Relaxed structures: Hf3Fe2Cu

Films of Hf3Fe2Cu with (110) faces were cut to different thicknesses. Each has the bulk's composition, and bare surfaces. The in-plane lattice was held at the bulk's, and all atoms relaxed.

Hf3Fe2Cu (P4/mmm), relaxed in r2SCAN+rVV10:
{"group": "P4/mmm", "cell": {"a": 3.105, "c": 9.681}, "sites": [["Cu", "1d", 0.5, 0.5, 0.5], ["Fe", "2h", 0.5, 0.5, 0.1627], ["Hf", "1a", 0, 0, 0], ["Hf", "2g", 0, 0, 0.3244]]}

The (110) surface of Hf3Fe2Cu (P4/mmm), 4.4 Å film, relaxed in r2SCAN:
12
Lattice="9.7202 0 0 0 4.4048 0 0 0 15.1874" pbc="T T F"
Hf 0 2.202 6.477
Hf 3.023 2.202 6.486
Hf 6.697 2.202 6.486
Fe 1.589 0 6.722
Fe 8.131 0 6.722
Cu 4.86 0 6.828
Cu 4.86 2.202 8.36
Fe 1.589 2.202 8.465
Fe 8.131 2.202 8.465
Hf 0 0 8.71
Hf 3.023 0 8.701
Hf 6.697 0 8.701

The (110) surface of Hf3Fe2Cu (P4/mmm), 4.4 Å film, relaxed in PBEsol:
12
Lattice="9.643 0 0 0 4.3749 0 0 0 15.1874" pbc="T T F"
Hf 0 2.187 6.484
Hf 3.01 2.187 6.486
Hf 6.633 2.187 6.486
Fe 1.582 0 6.735
Fe 8.061 0 6.735
Cu 4.821 0 6.819
Cu 4.821 2.187 8.369
Fe 1.582 2.187 8.452
Fe 8.061 2.187 8.452
Hf 0 0 8.703
Hf 3.01 0 8.701
Hf 6.633 0 8.701

The (110) surface of Hf3Fe2Cu (P4/mmm), 4.4 Å film, relaxed in r2SCAN+rVV10:
12
Lattice="9.6814 0 0 0 4.391 0 0 0 15.1874" pbc="T T F"
Hf 0 2.195 6.476
Hf 3.019 2.195 6.481
Hf 6.662 2.195 6.481
Fe 1.586 0 6.724
Fe 8.095 0 6.724
Cu 4.841 0 6.823
Cu 4.841 2.195 8.364
Fe 1.586 2.195 8.463
Fe 8.095 2.195 8.463
Hf 0 0 8.711
Hf 3.019 0 8.706
Hf 6.662 0 8.706

The (110) surface of Hf3Fe2Cu (P4/mmm), 6.6 Å film, relaxed in r2SCAN:
18
Lattice="9.7202 0 0 0 4.4048 0 0 0 17.3747" pbc="T T F"
Hf 0 2.202 6.42
Hf 3.04 2.202 6.474
Hf 6.68 2.202 6.474
Fe 1.609 0 6.674
Cu 4.86 0 6.688
Fe 8.111 0 6.674
Hf 0 0 8.687
Hf 3.099 0 8.687
Hf 6.621 0 8.687
Fe 1.577 2.202 8.687
Cu 4.86 2.202 8.687
Fe 8.143 2.202 8.687
Fe 1.609 0 10.701
Cu 4.86 0 10.686
Fe 8.111 0 10.701
Hf 3.04 2.202 10.901
Hf 6.68 2.202 10.901
Hf 0 2.202 10.955

The (110) surface of Hf3Fe2Cu (P4/mmm), 6.6 Å film, relaxed in PBEsol:
18
Lattice="9.643 0 0 0 4.3749 0 0 0 17.3747" pbc="T T F"
Hf 0 2.187 6.443
Hf 3.025 2.187 6.491
Hf 6.618 2.187 6.491
Fe 1.596 0 6.691
Cu 4.821 0 6.683
Fe 8.047 0 6.691
Hf 0 0 8.687
Hf 3.081 0 8.687
Hf 6.562 0 8.687
Fe 1.568 2.187 8.687
Cu 4.821 2.187 8.687
Fe 8.075 2.187 8.687
Fe 1.596 0 10.684
Cu 4.821 0 10.691
Fe 8.047 0 10.684
Hf 0 2.187 10.932
Hf 3.025 2.187 10.883
Hf 6.618 2.187 10.883

The (110) surface of Hf3Fe2Cu (P4/mmm), 6.6 Å film, relaxed in r2SCAN+rVV10:
18
Lattice="9.6814 0 0 0 4.391 0 0 0 17.3747" pbc="T T F"
Hf 0 2.195 6.423
Hf 3.037 2.195 6.471
Hf 6.645 2.195 6.471
Fe 1.605 0 6.678
Cu 4.841 0 6.689
Fe 8.077 0 6.678
Hf 0 0 8.687
Hf 3.09 0 8.687
Hf 6.591 0 8.687
Fe 1.573 2.195 8.687
Cu 4.841 2.195 8.687
Fe 8.108 2.195 8.687
Fe 1.605 0 10.697
Cu 4.841 0 10.686
Fe 8.077 0 10.697
Hf 3.037 2.195 10.904
Hf 6.645 2.195 10.904
Hf 0 2.195 10.952

The (110) surface of Hf3Fe2Cu (P4/mmm), 8.7 Å film, relaxed in r2SCAN:
24
Lattice="9.7202 0 0 0 4.4048 0 0 0 19.5621" pbc="T T F"
Hf 0 2.202 6.409
Hf 3.029 2.202 6.431
Hf 6.691 2.202 6.431
Fe 1.607 0 6.701
Cu 4.86 0 6.677
Fe 8.114 0 6.701
Cu 4.86 2.202 8.414
Fe 1.59 2.202 8.65
Fe 8.13 2.202 8.65
Hf 0 0 8.67
Hf 3.117 0 8.671
Hf 6.603 0 8.671
Fe 1.59 0 10.913
Fe 8.13 0 10.913
Hf 0 2.202 10.893
Hf 3.117 2.202 10.891
Hf 6.603 2.202 10.891
Cu 4.86 0 11.148
Fe 1.607 2.202 12.861
Cu 4.86 2.202 12.885
Fe 8.114 2.202 12.861
Hf 3.029 0 13.131
Hf 6.691 0 13.131
Hf 0 0 13.153

The (110) surface of Hf3Fe2Cu (P4/mmm), 8.7 Å film, relaxed in PBEsol:
24
Lattice="9.643 0 0 0 4.3749 0 0 0 19.5621" pbc="T T F"
Hf 0 2.187 6.444
Hf 3.012 2.187 6.46
Hf 6.631 2.187 6.46
Fe 1.596 0 6.72
Cu 4.821 0 6.688
Fe 8.047 0 6.72
Cu 4.821 2.187 8.448
Fe 1.58 2.187 8.648
Fe 8.063 2.187 8.648
Hf 0 0 8.681
Hf 3.094 0 8.684
Hf 6.549 0 8.684
Fe 1.58 0 10.914
Fe 8.063 0 10.914
Hf 0 2.187 10.882
Hf 3.094 2.187 10.879
Hf 6.549 2.187 10.879
Cu 4.821 0 11.114
Fe 1.596 2.187 12.842
Fe 8.047 2.187 12.842
Cu 4.821 2.187 12.874
Hf 0 0 13.118
Hf 3.012 0 13.102
Hf 6.631 0 13.102

The (110) surface of Hf3Fe2Cu (P4/mmm), 8.7 Å film, relaxed in r2SCAN+rVV10:
24
Lattice="9.6814 0 0 0 4.391 0 0 0 19.5621" pbc="T T F"
Hf 0 2.195 6.416
Hf 3.027 2.195 6.432
Hf 6.655 2.195 6.432
Fe 1.603 0 6.708
Cu 4.841 0 6.68
Fe 8.079 0 6.708
Cu 4.841 2.195 8.429
Hf 0 0 8.675
Hf 3.11 0 8.677
Hf 6.572 0 8.677
Fe 1.585 2.195 8.654
Fe 8.096 2.195 8.654
Fe 1.585 0 10.909
Fe 8.096 0 10.909
Hf 0 2.195 10.887
Hf 3.11 2.195 10.885
Hf 6.572 2.195 10.885
Cu 4.841 0 11.133
Fe 1.603 2.195 12.854
Cu 4.841 2.195 12.882
Fe 8.079 2.195 12.854
Hf 0 0 13.146
Hf 3.027 0 13.13
Hf 6.655 0 13.13

The (110) surface of Hf3Fe2Cu (P4/mmm), 10.9 Å film, relaxed in r2SCAN:
30
Lattice="9.7202 0 0 0 4.4048 0 0 0 21.7495" pbc="T T F"
Hf 0 2.202 6.401
Hf 3.033 2.202 6.416
Hf 6.687 2.202 6.416
Fe 1.609 0 6.693
Cu 4.86 0 6.655
Fe 8.112 0 6.693
Cu 4.86 2.202 8.51
Hf 0 0 8.666
Hf 3.119 0 8.653
Hf 6.602 0 8.653
Fe 1.586 2.202 8.674
Fe 8.135 2.202 8.674
Fe 1.602 0 10.875
Cu 4.86 0 10.875
Fe 8.118 0 10.875
Hf 0 2.202 10.875
Hf 3.141 2.202 10.875
Hf 6.579 2.202 10.875
Hf 0 0 13.084
Hf 3.119 0 13.096
Hf 6.602 0 13.096
Fe 1.586 2.202 13.075
Fe 8.135 2.202 13.075
Cu 4.86 2.202 13.24
Fe 1.609 0 15.056
Cu 4.86 0 15.095
Fe 8.112 0 15.056
Hf 0 2.202 15.349
Hf 3.033 2.202 15.333
Hf 6.687 2.202 15.333

The (110) surface of Hf3Fe2Cu (P4/mmm), 10.9 Å film, relaxed in PBEsol:
30
Lattice="9.643 0 0 0 4.3749 0 0 0 21.7495" pbc="T T F"
Hf 0 2.187 6.448
Hf 3.018 2.187 6.448
Hf 6.625 2.187 6.448
Fe 1.6 0 6.722
Cu 4.821 0 6.67
Fe 8.043 0 6.722
Cu 4.821 2.187 8.531
Hf 0 0 8.687
Hf 3.095 0 8.67
Hf 6.548 0 8.67
Fe 1.574 2.187 8.683
Fe 8.069 2.187 8.683
Fe 1.594 0 10.875
Cu 4.821 0 10.875
Fe 8.049 0 10.875
Hf 0 2.187 10.875
Hf 3.111 2.187 10.875
Hf 6.532 2.187 10.875
Hf 0 0 13.063
Hf 3.095 0 13.079
Hf 6.548 0 13.079
Fe 1.574 2.187 13.067
Fe 8.069 2.187 13.067
Cu 4.821 2.187 13.218
Fe 1.6 0 15.028
Fe 8.043 0 15.028
Cu 4.821 0 15.079
Hf 0 2.187 15.301
Hf 3.018 2.187 15.301
Hf 6.625 2.187 15.301

The (110) surface of Hf3Fe2Cu (P4/mmm), 10.9 Å film, relaxed in r2SCAN+rVV10:
30
Lattice="9.6814 0 0 0 4.391 0 0 0 21.7495" pbc="T T F"
Hf 0 2.195 6.412
Hf 3.031 2.195 6.419
Hf 6.651 2.195 6.419
Fe 1.604 0 6.704
Cu 4.841 0 6.662
Fe 8.077 0 6.704
Cu 4.841 2.195 8.52
Hf 0 0 8.674
Hf 3.11 0 8.662
Hf 6.571 0 8.662
Fe 1.581 2.195 8.681
Fe 8.101 2.195 8.681
Fe 1.595 0 10.875
Cu 4.841 0 10.875
Fe 8.086 0 10.875
Hf 0 2.195 10.875
Hf 3.132 2.195 10.875
Hf 6.549 2.195 10.875
Hf 0 0 13.076
Hf 3.11 0 13.088
Hf 6.571 0 13.088
Fe 1.581 2.195 13.069
Fe 8.101 2.195 13.069
Cu 4.841 2.195 13.229
Fe 1.604 0 15.046
Fe 8.077 0 15.046
Cu 4.841 0 15.087
Hf 0 2.195 15.338
Hf 3.031 2.195 15.33
Hf 6.651 2.195 15.33
